Crystal record: LiFePb2O6 (R3)

The starting structure is a calculated one from the Alexandria database (agm004951208).

How was it computed?
r2SCAN: meta-GGA DFT (VASP), gave the structure
PBEsol: plane-wave DFT (VASP), relaxed for itself
LDA+U: plane-wave DFT (GPAW; U = 4.0 eV on Fe 3d), at the r2SCAN geometry

Computing times, on virtual CPUs of a shared AMD EPYC server
Method | k-points | One run
r2SCAN (VASP) | 8×8×8 | not given
PBEsol (VASP) | 8×8×8 | not given
LDA+U (GPAW) | 8×8×8 | 6.5 min on 6 CPUs
SCAN (VASP) | 8×8×8 | not given
MS-B86bl (VASP) | 8×8×8 | not given
HSE06 (VASP) | 4×4×4 | not given
PBEsol+DMFT (w2dynamics) | 8×8×8 | not given
One run is the wall time to compute the 10-atom cell from scratch, at fixed geometry with those k-points, plus any analysis of its bands, orbitals and charges, which differs between methods. DMFT's k-points and times are for primitive cells, which can have fewer atoms, and one run covers its bands and all the iterations of its loop.

r2SCAN often misses the gap of magnetic compounds like this one. The density of states is a broadened average over interpolated bands, and can be 20% or more from the value at the Fermi level itself. Bulk LiFePb2O6 was computed with parallel spins. At its relaxed geometry under PBEsol, one antiparallel start ends about 65 meV per magnetic atom higher, and no other order was tried. A review of the runs doubts the band gap, spin moment per atom, density of states, volume per atom and formation energy from r2SCAN (VASP), SCAN (VASP) and HSE06 (VASP), as the run may have ended in a false, metastable or unconverged electronic or spin state. A review of the runs doubts the band gap, spin moment per atom and density of states from LDA+U (GPAW), as the result may owe much to the strain of another method's geometry.

Where are the atoms?
The crystal is trigonal, R3 (No. 146, hexagonal axes), with a = 5.359 Å, c = 13.825 Å. Its sites are Li 3a (0, 0, 0.0012); O 9b (0.0370, 0.6313, 0.2740), 9b (0.0695, 0.3471, 0.1164); Fe 3a (0, 0, 0.5215); Pb 3a (0, 0, 0.2294), 3a (0, 0, 0.7391).

What is known of its stability?
At 0 K, the machine-learned potential SevenNet-0 finds no imaginary vibration in a supercell of 80 atoms.

What does the calculation predict?
Method | Formation energy (eV/atom) | Spin moment per atom (μB) | Volume per atom (Å³) | Density of states within 0.4 eV of E_F (states/eV per atom)
r2SCAN | −1.326 | 0.12 | 11.46 | 0.23
PBEsol | −1.273 | 0.13 | 11.40 | 0.32
LDA+U | n/a | 0.45 | n/a | 0.29

It has no band gap in r2SCAN, and the states at the Fermi level are mainly Fe d and O p. The machine-learned potential SevenNet-0 disagrees on the volume per atom, giving 12.66 Å³. Dynamical mean-field theory (PBEsol+DMFT in w2dynamics; U = 7.2 eV and J = 0.82 eV on Fe d; a static U of 8 eV on O p) describes the paramagnet at 600 K. Such results depend on U and J, and some true Mott insulators stay metals. The paramagnet is a metal whose quasiparticles are damped, so its mass enhancement is rough. It has a mass enhancement of 3.3 and unscreened d moments of up to 1.3 μB.